Relaxed structures: FeIrRhPd

One point defect at a time was put into FeIrRhPd: Fe vacancy; Ir-on-Rh antisite. The perfect cell has 32 atoms. Its lattice was held, and the atoms relaxed.

FeIrRhPd (P4mm), spin-polarized, relaxed in r2SCAN (VASP):
{"group": "P4mm", "cell": {"a": 2.733, "c": 7.438}, "sites": [["Fe", "1b", 0.5, 0.5, 0.001], ["Ir", "1a", 0, 0, 0.2334], ["Pd", "1a", 0, 0, 0.7559], ["Rh", "1b", 0.5, 0.5, 0.4862]]}

FeIrRhPd (P4mm), spin-polarized, relaxed in PBEsol (VASP):
{"group": "P4mm", "cell": {"a": 2.691, "c": 7.399}, "sites": [["Fe", "1b", 0.5, 0.5, 0.002], ["Ir", "1a", 0, 0, 0.2319], ["Pd", "1a", 0, 0, 0.7558], ["Rh", "1b", 0.5, 0.5, 0.4868]]}

A neutral Fe vacancy in FeIrRhPd (P4mm), 32-atom cell, spin-polarized, relaxed in r2SCAN (VASP):
{"group": "I4mm", "cell": {"a": 7.731, "c": 14.875}, "sites": [["Fe", "2a", 0, 0, 0.5001], ["Fe", "4b", 0, 0.5, 0.499], ["Fe", "8c", 0.2426, 0.2426, 0.9996], ["Ir", "8d", 0, 0.2477, 0.8822], ["Ir", "8d", 0, 0.2499, 0.3843], ["Pd", "8d", 0, 0.2479, 0.1218], ["Pd", "8d", 0, 0.2512, 0.6215], ["Rh", "2a", 0, 0, 0.2568], ["Rh", "2a", 0, 0, 0.7569], ["Rh", "4b", 0, 0.5, 0.2582], ["Rh", "8c", 0.2494, 0.2494, 0.2573]]}

A neutral Fe vacancy in FeIrRhPd (P4mm), 32-atom cell, spin-polarized, relaxed in PBEsol (VASP):
{"group": "I4mm", "cell": {"a": 7.612, "c": 14.797}, "sites": [["Fe", "2a", 0, 0, 0.4997], ["Fe", "4b", 0, 0.5, 0.4984], ["Fe", "8c", 0.248, 0.248, 0.9991], ["Ir", "8d", 0, 0.2477, 0.8841], ["Ir", "8d", 0, 0.2496, 0.3844], ["Pd", "8d", 0, 0.2475, 0.1203], ["Pd", "8d", 0, 0.2515, 0.6224], ["Rh", "2a", 0, 0, 0.2558], ["Rh", "2a", 0, 0, 0.7571], ["Rh", "4b", 0, 0.5, 0.258], ["Rh", "8c", 0.2496, 0.2496, 0.257]]}

A neutral Ir-on-Rh antisite in FeIrRhPd (P4mm), 32-atom cell, spin-polarized, relaxed in r2SCAN (VASP) (doubtful):
{"group": "I4mm", "cell": {"a": 7.731, "c": 14.875}, "sites": [["Fe", "2a", 0, 0, 0.5002], ["Fe", "2a", 0, 0, 0.9988], ["Fe", "4b", 0, 0.5, 0.4997], ["Fe", "8c", 0.2499, 0.2499, 0.9995], ["Ir", "2a", 0, 0, 0.2574], ["Ir", "8d", 0, 0.2499, 0.3834], ["Ir", "8d", 0, 0.2501, 0.8831], ["Pd", "8d", 0, 0.2496, 0.122], ["Pd", "8d", 0, 0.25, 0.6221], ["Rh", "2a", 0, 0, 0.7567], ["Rh", "4b", 0, 0.5, 0.2566], ["Rh", "8c", 0.2492, 0.2492, 0.2569]]}

A neutral Ir-on-Rh antisite in FeIrRhPd (P4mm), 32-atom cell, spin-polarized, relaxed in PBEsol (VASP):
{"group": "I4mm", "cell": {"a": 7.612, "c": 14.797}, "sites": [["Fe", "2a", 0, 0, 0.4996], ["Fe", "2a", 0, 0, 0.9984], ["Fe", "4b", 0, 0.5, 0.4993], ["Fe", "8c", 0.2499, 0.2499, 0.999], ["Ir", "2a", 0, 0, 0.2566], ["Ir", "8d", 0, 0.25, 0.3841], ["Ir", "8d", 0, 0.2501, 0.884], ["Pd", "8d", 0, 0.2497, 0.1221], ["Pd", "8d", 0, 0.25, 0.6221], ["Rh", "2a", 0, 0, 0.7565], ["Rh", "4b", 0, 0.5, 0.2564], ["Rh", "8c", 0.2497, 0.2497, 0.2566]]}
